Crystal record: Ru2CuAl4 (I4/mmm)

Ru2CuAl4 was modelled from Co2CuAl4 (I4/mmm; itself made from Al by substitution) by replacing Co by Ru.

Method
Structure relaxed by r2SCAN in a DFT program. Relaxed separately: the hybrid HSE06, PBEsol and the machine-learned potential PET-OMat-S.

Computing times, on virtual CPUs of a shared AMD EPYC server
Method | k-points | One run
r2SCAN | 13×13×13 | 91 s on 1 CPU
PBEsol | 13×13×13 | 61 s on 1 CPU
r2SCAN+rVV10 | 13×13×13 | 54 s on 1 CPU
HSE06 | 11×11×11 | 59 s on 16 CPUs
PET-OMat-S | n/a | under 1 s on 1 CPU
One run is the wall time to compute the 7-atom cell from scratch, at fixed geometry with those k-points, plus any analysis of its bands, orbitals and charges, which differs between methods.

The cell's proportions changed by 53% as it relaxed. r2SCAN: This metal's shear constants change too much with the k-mesh or smearing to give. HSE06 tends to make a metal's bands too wide and its moments too large, so a GGA is often nearer to measurement. The density of states is a broadened average over interpolated bands, and can be 20% or more from the value at the Fermi level itself.

Properties
Property | r2SCAN | HSE06 | PBEsol | PET-OMat-S
Formation energy (eV/atom) | −0.228 | −0.291 | −0.179 | −0.190
Volume per atom (Å³) | 14.14 | 14.22 | 14.10 | 14.52
Bulk modulus (GPa) | 143 | n/a | 140 | 130
Density of states at E_F (states/eV per atom) | 0.41 | 0.30 | 0.45 | n/a
Highest phonon at Γ (cm⁻¹) | n/a | n/a | 377 | 376

It has no band gap in r2SCAN, and the states at the Fermi level are mainly Ru d and Al p. It has none in HSE06 either.

Stability
At 0 K, PBEsol finds no imaginary vibration at the zone centre, though PET-OMat-S finds it unstable, with imaginary vibration in a supercell of 28 atoms (down to 54i cm⁻¹).

Structure
{"space_group": "I4/mmm (No. 139)", "abc_angstrom": [3.23, 3.23, 18.981], "angles": [90, 90, 90], "sites": [["Al", "4e", 0, 0, 0.2113], ["Al", "4e", 0, 0, 0.3695], ["Ru", "4e", 0, 0, 0.0774], ["Cu", "2b", 0, 0, 0.5]]}